Relaxed structures: CuMnBr6

In CuMnBr6, one Cu atom in 4 was replaced by Fe, Ag or Bi. All runs used one cell of 32 atoms, in which the atoms and the lattice relaxed.

CuMnBr6 (C2/m), spin-polarized, relaxed in rVV10:
{"group": "C2/m", "cell": {"a": 6.337, "b": 10.986, "c": 6.158, "beta": 93.62}, "sites": [["Br", "4i", 0.1821, 0.5, 0.2436], ["Br", "8j", 0.1588, 0.1584, 0.275], ["Cu", "2a", 0, 0, 0], ["Mn", "2c", 0, 0, 0.5]]}

CuMnBr6 (C2/m), spin-polarized, relaxed in r2SCAN+rVV10 (doubtful):
{"group": "C2/m", "cell": {"a": 6.491, "b": 10.903, "c": 6.179, "beta": 97.21}, "sites": [["Br", "4i", 0.174, 0.5, 0.2588], ["Br", "8j", 0.1363, 0.1552, 0.2668], ["Cu", "2a", 0, 0, 0], ["Mn", "2c", 0, 0, 0.5]]}

Fe substituting for Cu in CuMnBr6 (C2/m), 1 in 4, spin-polarized, relaxed in rVV10:
{"group": "C2/m", "cell": {"a": 14.519, "b": 10.944, "c": 12.855, "beta": 122.22}, "sites": [["Br", "4i", 0.1133, 0, 0.8985], ["Br", "4i", 0.1256, 0.5, 0.1477], ["Br", "4i", 0.1289, 0.5, 0.6493], ["Br", "4i", 0.131, 0, 0.4007], ["Br", "8j", 0.1325, 0.3413, 0.3878], ["Br", "8j", 0.1347, 0.1572, 0.6395], ["Br", "8j", 0.1352, 0.1622, 0.1449], ["Br", "8j", 0.1414, 0.3434, 0.8935], ["Cu", "2c", 0, 0, 0.5], ["Cu", "4i", 0.0022, 0.5, 0.7545], ["Fe", "2a", 0, 0, 0], ["Mn", "4i", 0.2461, 0, 0.1281], ["Mn", "4i", 0.2475, 0.5, 0.374]]}

Fe substituting for Cu in CuMnBr6 (C2/m), 1 in 4, spin-polarized, relaxed in r2SCAN+rVV10 (doubtful):
{"group": "C2/m", "cell": {"a": 14.422, "b": 10.998, "c": 12.938, "beta": 121.48}, "sites": [["Br", "4i", 0.1235, 0, 0.9116], ["Br", "4i", 0.1307, 0.5, 0.6493], ["Br", "4i", 0.1344, 0, 0.406], ["Br", "4i", 0.1375, 0.5, 0.1546], ["Br", "8j", 0.1284, 0.344, 0.8842], ["Br", "8j", 0.1293, 0.1584, 0.143], ["Br", "8j", 0.1298, 0.1542, 0.635], ["Br", "8j", 0.1316, 0.3469, 0.3837], ["Cu", "2c", 0, 0, 0.5], ["Cu", "4i", 0.002, 0.5, 0.2438], ["Fe", "2a", 0, 0, 0], ["Mn", "4i", 0.2448, 0.5, 0.8641], ["Mn", "4i", 0.2488, 0, 0.6254]]}

Ag substituting for Cu in CuMnBr6 (C2/m), 1 in 4, spin-polarized, relaxed in rVV10:
{"group": "C2/m", "cell": {"a": 15.043, "b": 10.88, "c": 12.855, "beta": 123.45}, "sites": [["Ag", "2a", 0, 0, 0], ["Br", "4i", 0.1147, 0.5, 0.6406], ["Br", "4i", 0.1232, 0, 0.3933], ["Br", "4i", 0.1298, 0.5, 0.1495], ["Br", "4i", 0.1358, 0, 0.9027], ["Br", "8j", 0.1273, 0.3418, 0.8844], ["Br", "8j", 0.1341, 0.1581, 0.6362], ["Br", "8j", 0.1412, 0.3416, 0.3915], ["Br", "8j", 0.1559, 0.1642, 0.1511], ["Cu", "2c", 0, 0, 0.5], ["Cu", "4i", 0.0069, 0.5, 0.2511], ["Mn", "4i", 0.2404, 0.5, 0.8685], ["Mn", "4i", 0.2468, 0, 0.6216]]}

Ag substituting for Cu in CuMnBr6 (C2/m), 1 in 4, spin-polarized, relaxed in r2SCAN+rVV10 (doubtful):
{"group": "C2/m", "cell": {"a": 14.986, "b": 10.91, "c": 12.985, "beta": 124.05}, "sites": [["Ag", "2a", 0, 0, 0], ["Br", "4i", 0.119, 0.5, 0.645], ["Br", "4i", 0.1244, 0, 0.3972], ["Br", "4i", 0.13, 0.5, 0.1524], ["Br", "4i", 0.1395, 0, 0.9043], ["Br", "8j", 0.1268, 0.3447, 0.8806], ["Br", "8j", 0.1335, 0.1549, 0.6335], ["Br", "8j", 0.1392, 0.3451, 0.3882], ["Br", "8j", 0.1496, 0.16, 0.1424], ["Cu", "2c", 0, 0, 0.5], ["Cu", "4i", 0.0062, 0.5, 0.2531], ["Mn", "4i", 0.2407, 0.5, 0.8704], ["Mn", "4i", 0.2473, 0, 0.6225]]}

Bi substituting for Cu in CuMnBr6 (C2/m), 1 in 4, spin-polarized, relaxed in rVV10:
{"group": "C2/m", "cell": {"a": 14.961, "b": 11.054, "c": 12.844, "beta": 121.33}, "sites": [["Bi", "2a", 0, 0, 0], ["Br", "4i", 0.1116, 0.5, 0.6398], ["Br", "4i", 0.1288, 0, 0.3943], ["Br", "4i", 0.1381, 0.5, 0.1574], ["Br", "4i", 0.1421, 0, 0.9089], ["Br", "8j", 0.1231, 0.3429, 0.8852], ["Br", "8j", 0.1295, 0.1546, 0.6318], ["Br", "8j", 0.1439, 0.3428, 0.3967], ["Br", "8j", 0.1645, 0.1646, 0.1602], ["Cu", "2c", 0, 0, 0.5], ["Cu", "4i", 0.0148, 0.5, 0.2485], ["Mn", "4i", 0.2238, 0.5, 0.8575], ["Mn", "4i", 0.2456, 0, 0.6168]]}

Bi substituting for Cu in CuMnBr6 (C2/m), 1 in 4, spin-polarized, relaxed in r2SCAN+rVV10 (doubtful):
{"group": "C2/m", "cell": {"a": 14.811, "b": 11.099, "c": 12.958, "beta": 121.01}, "sites": [["Bi", "2a", 0, 0, 0], ["Br", "4i", 0.1171, 0.5, 0.6419], ["Br", "4i", 0.1313, 0, 0.4017], ["Br", "4i", 0.1462, 0.5, 0.1622], ["Br", "4i", 0.1487, 0, 0.9193], ["Br", "8j", 0.1115, 0.346, 0.875], ["Br", "8j", 0.1268, 0.1523, 0.6305], ["Br", "8j", 0.1409, 0.3487, 0.3903], ["Br", "8j", 0.1578, 0.1654, 0.1571], ["Cu", "2c", 0, 0, 0.5], ["Cu", "4i", 0.0148, 0.5, 0.2521], ["Mn", "4i", 0.2271, 0.5, 0.8558], ["Mn", "4i", 0.2427, 0, 0.6195]]}
